Relaxed structures: CdZnSSe

One point defect at a time was put into CdZnSSe: Se-on-S antisite (next to 4 Zn); Se vacancy (next to 3 Cd and 1 Zn); Cd vacancy (next to 3 S and 1 Se). The perfect cell has 32 atoms. Its lattice was held, and the atoms relaxed.

CdZnSSe (P3m1), relaxed in PBE (VASP):
{"group": "P3m1", "cell": {"a": 4.106, "c": 13.591}, "sites": [["Cd", "1a", 0, 0, 0.2563], ["Cd", "1c", "2/3", "1/3", 0.9999], ["S", "1c", "2/3", "1/3", 0.1872], ["S", "1c", "2/3", "1/3", 0.6865], ["Se", "1a", 0, 0, 0.4531], ["Se", "1b", "1/3", "2/3", 0.918], ["Zn", "1b", "1/3", "2/3", 0.7358], ["Zn", "1c", "2/3", "1/3", 0.5132]]}

A neutral Se-on-S antisite (next to 4 Zn) in CdZnSSe (P3m1), 32-atom cell, relaxed in PBE (VASP):
{"group": "P3m1", "cell": {"a": 8.213, "c": 13.591}, "sites": [["Cd", "1a", 0, 0, 0.999], ["Cd", "1c", "2/3", "1/3", 0.2567], ["Cd", "3d", 0, 0.5, 0.001], ["Cd", "3d", 0.1667, 0.3335, 0.2554], ["S", "1a", 0, 0, 0.1866], ["S", "3d", 0.0002, 0.5001, 0.6864], ["S", "3d", 0.5002, 0.0005, 0.1876], ["Se", "1a", 0, 0, 0.6868], ["Se", "1b", "1/3", "2/3", 0.9189], ["Se", "1c", "2/3", "1/3", 0.4533], ["Se", "3d", 0.1676, 0.3353, 0.4516], ["Se", "3d", 0.3349, 0.1675, 0.9193], ["Zn", "1a", 0, 0, 0.5064], ["Zn", "1b", "1/3", "2/3", 0.7372], ["Zn", "3d", 0.3431, 0.1716, 0.7374], ["Zn", "3d", 0.5001, 0.0002, 0.513]]}

A neutral Se vacancy (next to 3 Cd and 1 Zn) in CdZnSSe (P3m1), 32-atom cell, relaxed in PBE (VASP):
{"group": "P3m1", "cell": {"a": 8.213, "c": 13.591}, "sites": [["Cd", "1b", "1/3", "2/3", 0.2424], ["Cd", "1c", "2/3", "1/3", 0.9954], ["Cd", "3d", 0.1284, 0.2568, 0.9923], ["Cd", "3d", 0.3332, 0.1666, 0.2563], ["S", "1c", "2/3", "1/3", 0.1871], ["S", "1c", "2/3", "1/3", 0.69], ["S", "3d", 0.1638, 0.3276, 0.1835], ["S", "3d", 0.1662, 0.3325, 0.6903], ["Se", "1b", "1/3", "2/3", 0.4485], ["Se", "3d", 0.0154, 0.5077, 0.9278], ["Se", "3d", 0.3332, 0.1666, 0.4553], ["Zn", "1a", 0, 0, 0.7031], ["Zn", "1c", "2/3", "1/3", 0.5148], ["Zn", "3d", 0.1689, 0.3378, 0.5135], ["Zn", "3d", 0.5046, 0.0091, 0.7479]]}

A neutral Cd vacancy (next to 3 S and 1 Se) in CdZnSSe (P3m1), 32-atom cell, spin-polarized, relaxed in PBE (VASP):
{"group": "P3m1", "cell": {"a": 8.213, "c": 13.591}, "sites": [["Cd", "1c", "2/3", "1/3", 0.0025], ["Cd", "3d", 0.1663, 0.3326, 0.01], ["Cd", "3d", 0.3242, 0.1621, 0.2518], ["S", "1c", "2/3", "1/3", 0.1881], ["S", "1c", "2/3", "1/3", 0.6852], ["S", "3d", 0.1666, 0.3332, 0.6862], ["S", "3d", 0.1749, 0.3497, 0.1916], ["Se", "1a", 0, 0, 0.9196], ["Se", "1b", "1/3", "2/3", 0.441], ["Se", "3d", 0.0027, 0.5013, 0.9187], ["Se", "3d", 0.3316, 0.1658, 0.4516], ["Zn", "1a", 0, 0, 0.734], ["Zn", "1c", "2/3", "1/3", 0.5089], ["Zn", "3d", 0.0001, 0.5001, 0.7344], ["Zn", "3d", 0.1733, 0.3466, 0.5105]]}
